Triclinic CdGaAlSe3Te from first principles

CdGaAlSe3Te was derived from ZnGaAlSe3Te (P1) by replacing Zn by Hg, then replacing Hg by Cd.

Method
We optimised the atoms and lattice with plane-wave HSE06 in VASP. For comparison we relaxed it with r2SCAN (VASP) and the machine-learned potential PET-MAD-S 1.6.

Computing times, on virtual CPUs of a shared Intel Xeon server
Method | k-points | One run
HSE06 (VASP) | 2×2×2 | not given
r2SCAN (VASP) | 5×5×4 | not given
MS2 (GPAW) | 5×5×4 | 3.7 min on 4 CPUs
MS0 (VASP) | 5×5×4 | not given
PET-MAD-S 1.6 | n/a | under 1 s on 1 CPU
One run is the wall time to compute the 7-atom cell from scratch, at fixed geometry with those k-points, plus any analysis of its bands, orbitals and charges, which differs between methods. Semilocal runs correct the energies, forces and stresses of HSE06 (VASP) for a coarse k-mesh, and a single run's time leaves them out.

Spin-orbit coupling is left out of the properties listed below, though the crystal holds Te. The HSE06 k-mesh is coarse, which can put its gap about 0.1 eV off. A review of the runs doubts the bulk modulus from HSE06 (VASP), as the result may have an error that comes from the set-up or the analysis.

Structure
The crystal is triclinic (P1). Its primitive cell in fractional coordinates:
a, b, c = 5.882, 5.976, 6.843 Å; α, β, γ = 113.96°, 114.33°, 91.35°
Al 0.4843 0.5177 0.0022
Cd 0.9982 0.003 0
Ga 0.2285 0.7424 0.4884
Se 0.1216 0.6052 0.7351
Se 0.386 0.4108 0.2653
Se 0.8543 0.8632 0.264
Te 0.594 0.1457 0.7113

Properties
Property | Method and value
Band gap (eV) | HSE06 gives 2.54, r2SCAN gives 2.12
Formation energy (eV/atom) | HSE06 gives −0.768, r2SCAN gives −0.764, PET-MAD-S 1.6 gives −0.776
Volume per atom (Å³) | HSE06 gives 27.85, r2SCAN gives 27.85, PET-MAD-S 1.6 gives 27.81
Bulk modulus (GPa) | HSE06 gives 45, r2SCAN gives 36, PET-MAD-S 1.6 gives 35
Harmonic-mean electron mass (m_e) | r2SCAN gives 0.188
Harmonic-mean hole mass (m_e) | r2SCAN gives 0.42

In HSE06 the gap is direct; the valence edge is mainly Se p and Te p. LDA in the program Quantum ESPRESSO disagrees on the band gap, giving 1.39 eV. The hybrid DD-r2SCANH in the program VASP has no result, as it needs a permittivity, and no sound one was reached.

Stability
At 0 K, PBEsol in the program VASP finds no imaginary vibration at the zone centre.